Relaxed structures: Ti3In

In Ti3In, every Ti atom was replaced by Zr, Nb or Hf. Each began in the structure of Ti3In, and the atoms and the lattice relaxed within its symmetry.

Ti3In (P63/mmc), relaxed in r2SCAN (VASP):
{"group": "P6_3/mmc", "cell": {"a": 5.903, "c": 4.774}, "sites": [["In", "2d", "1/3", "2/3", 0.75], ["Ti", "6h", 0.1656, 0.3312, 0.25]]}

Ti3In (P63/mmc), relaxed in optB86b-vdW (VASP):
{"group": "P6_3/mmc", "cell": {"a": 5.862, "c": 4.757}, "sites": [["In", "2d", "1/3", "2/3", 0.75], ["Ti", "6h", 0.1647, 0.3294, 0.25]]}

Ti3In (P63/mmc), relaxed in MS1 (VASP):
{"group": "P6_3/mmc", "cell": {"a": 5.898, "c": 4.78}, "sites": [["In", "2d", "1/3", "2/3", 0.75], ["Ti", "6h", 0.165, 0.3301, 0.25]]}

Ti3In (P63/mmc), relaxed in LAK (VASP):
{"group": "P6_3/mmc", "cell": {"a": 5.99, "c": 4.838}, "sites": [["In", "2d", "1/3", "2/3", 0.75], ["Ti", "6h", 0.1662, 0.3325, 0.25]]}

Zr3In (P63/mmc), relaxed in PBEsol (GPAW):
{"group": "P6_3/mmc", "cell": {"a": 6.216, "c": 5.144}, "sites": [["In", "2d", "1/3", "2/3", 0.75], ["Zr", "6h", 0.1685, 0.337, 0.25]]}

Zr3In (P63/mmc), relaxed in MS1 (VASP):
{"group": "P6_3/mmc", "cell": {"a": 6.295, "c": 5.203}, "sites": [["In", "2d", "1/3", "2/3", 0.75], ["Zr", "6h", 0.1685, 0.3371, 0.25]]}

Nb3In (P63/mmc), unstable to distortion according to a learned potential, relaxed in r2SCAN (VASP):
{"group": "P6_3/mmc", "cell": {"a": 6.008, "c": 4.84}, "sites": [["In", "2d", "1/3", "2/3", 0.75], ["Nb", "6h", 0.1586, 0.3171, 0.25]]}

Nb3In (P63/mmc), unstable to distortion according to a learned potential, relaxed in PBEsol (GPAW):
{"group": "P6_3/mmc", "cell": {"a": 5.932, "c": 4.802}, "sites": [["In", "2d", "1/3", "2/3", 0.75], ["Nb", "6h", 0.1595, 0.3189, 0.25]]}

Nb3In (P63/mmc), unstable to distortion according to a learned potential, relaxed in MS1 (VASP):
{"group": "P6_3/mmc", "cell": {"a": 5.982, "c": 4.837}, "sites": [["In", "2d", "1/3", "2/3", 0.75], ["Nb", "6h", 0.1583, 0.3167, 0.25]]}

Hf3In (P63/mmc), relaxed in PBEsol (GPAW):
{"group": "P6_3/mmc", "cell": {"a": 6.191, "c": 5.071}, "sites": [["Hf", "6h", 0.1669, 0.3338, 0.25], ["In", "2d", "1/3", "2/3", 0.75]]}

Hf3In (P63/mmc), relaxed in optB86b-vdW (VASP):
{"group": "P6_3/mmc", "cell": {"a": 6.217, "c": 5.097}, "sites": [["Hf", "6h", 0.1666, 0.3331, 0.25], ["In", "2d", "1/3", "2/3", 0.75]]}

Hf3In (P63/mmc), relaxed in MS1 (VASP):
{"group": "P6_3/mmc", "cell": {"a": 6.203, "c": 5.087}, "sites": [["Hf", "6h", 0.1665, 0.333, 0.25], ["In", "2d", "1/3", "2/3", 0.75]]}

Hf3In (P63/mmc), relaxed in LAK (VASP):
{"group": "P6_3/mmc", "cell": {"a": 6.374, "c": 5.159}, "sites": [["Hf", "6h", 0.1673, 0.3345, 0.25], ["In", "2d", "1/3", "2/3", 0.75]]}

Zr3In (P63/mmc), held on the lattice of Ti3In, relaxed in r2SCAN (VASP):
{"group": "P6_3/mmc", "cell": {"a": 5.903, "c": 4.774}, "sites": [["In", "2d", "1/3", "2/3", 0.75], ["Zr", "6h", 0.1691, 0.3382, 0.25]]}

Zr3In (P63/mmc), held on the lattice of Ti3In, relaxed in PBEsol (GPAW):
{"group": "P6_3/mmc", "cell": {"a": 5.829, "c": 4.729}, "sites": [["In", "2d", "1/3", "2/3", 0.75], ["Zr", "6h", 0.1687, 0.3373, 0.25]]}

Zr3In (P63/mmc), held on the lattice of Ti3In, relaxed in MS1 (VASP):
{"group": "P6_3/mmc", "cell": {"a": 5.898, "c": 4.78}, "sites": [["In", "2d", "1/3", "2/3", 0.75], ["Zr", "6h", 0.1688, 0.3376, 0.25]]}
